Tetragonal UWN4 from first principles

UWN4 was modelled from UN2 (Fm-3m) by replacing 50% of the U by W in an ordered pattern.

Our DFT code relaxed the cell in r2SCAN, with our DFT code's soft PAW datasets, plane waves to 500 eV, Gaussian smearing of 0.1 eV. That geometry also served for LDA+SOC (VASP). A copy was also relaxed with the hybrid HSE06 (our DFT code) and PBEsol (our DFT code).

Computing times, on virtual CPUs of a shared Intel Xeon server
Method | k-points | One run
r2SCAN (our DFT code) | 11×11×8 | 2.4 min on 1 CPU
r2SCAN (VASP) | 11×11×8 | not given
PBEsol (our DFT code) | 11×11×8 | 89 s on 1 CPU
LDA+SOC (VASP) | 11×11×8 | not given
revTPSS (VASP) | 11×11×8 | not given
HSE06 (our DFT code) | 9×9×7 | 2.9 min on 12 CPUs
HSE12 (our DFT code) | 9×9×7 | 3 min on 12 CPUs
One run is the wall time to compute the 6-atom cell from scratch, at fixed geometry with those k-points, plus any analysis of its bands, orbitals and charges, which differs between methods.

Spin-orbit coupling is strong in a 5f shell, and a method leaves it out unless its name or settings say otherwise. Spin-orbit coupling splits 5f bands by about 1 eV, so the gaps, masses and densities of states of a method without it are rough. HSE06 tends to make a metal's bands too wide and its moments too large, so a GGA is often nearer to measurement. The density of states is a broadened average over interpolated bands, and can be 20% or more from the value at the Fermi level itself.

The crystal is tetragonal (P4/mmm). Its primitive cell in extended XYZ format, in Å:
6
Lattice="-3.5957 0 0 0 -3.5957 0 0 0 5.0645" pbc="T T T"
N -1.798 0 3.864
N 0 -1.798 1.2
N -1.798 0 1.2
N 0 -1.798 3.864
W 0 0 0
U -1.798 -1.798 2.532

At 0 K, r2SCAN finds it unstable, with imaginary vibration at the zone centre (down to 450i cm⁻¹).

Property | r2SCAN | HSE06 | PBEsol | LDA+SOC
Formation energy (eV/atom) | −0.562 | −0.421 | −0.538 | n/a
Volume per atom (Å³) | 10.91 | 10.69 | 10.73 | n/a
Density of states at E_F (states/eV per atom) | 0.28 | 0.13 | 0.38 | 0.44
Highest phonon at Γ (cm⁻¹) | 752 | n/a | 729 | n/a

It has no band gap in r2SCAN, and the states at the Fermi level are mainly W d and N p. It has none in HSE06 or HSE12 either. In VASP, r2SCAN gives a formation energy of −0.628 eV/atom.